Trigonal ScNbS2Se2 from first principles

The starting structure is that of MoSSe (P-3m1), with Mo replaced by equal parts of Sc and Nb in one ordered arrangement. Relaxed with PBE+D3(BJ) (VASP) in place of PBE+D3(BJ) (GPAW), this cell has proportions that differ by 3%, so its geometry is uncertain.

How was it computed?
PBE+D3(BJ): plane-wave DFT (GPAW), gave the structure

Computing times, on virtual CPUs of a shared server
Method | k-points | One run
PBE+D3(BJ) (GPAW) | 14×14×4 | 3.6 min on 2 CPUs
r2SCAN+rVV10 (VASP) | 14×14×4 | not given
One run is the wall time to compute the 6-atom cell from scratch, at fixed geometry with those k-points, plus any analysis of its bands, orbitals and charges, which differs between methods.

The density of states is a broadened average over interpolated bands, and can be 20% or more from the value at the Fermi level itself. The orbitals' densities at the program's own Fermi level add up to more than the PBE+D3(BJ) density of states. Two such values in three are over 10% too low, and some by half. The formation energy's elemental references include the S8 molecule.

What does the calculation predict?
Method | Formation energy (eV/atom) | Density of states within 0.4 eV of E_F (states/eV per atom)
PBE+D3(BJ) | −1.099 | 0.74

Where are the atoms?
data_ScNbS2Se2
_symmetry_space_group_name_H-M 'P3m1'
_symmetry_Int_Tables_number 156
_cell_length_a 3.467
_cell_length_b 3.467
_cell_length_c 11.529
_cell_angle_alpha 90
_cell_angle_beta 90
_cell_angle_gamma 120
loop_
_atom_site_label
_atom_site_fract_x
_atom_site_fract_y
_atom_site_fract_z
S1 0.3333 0.6667 0.3915
S2 0.6667 0.3333 0.6115
Sc1 0 0 0.2667
Se1 0.6667 0.3333 0.8849
Se2 0.3333 0.6667 0.1074
Nb1 0 0 0.738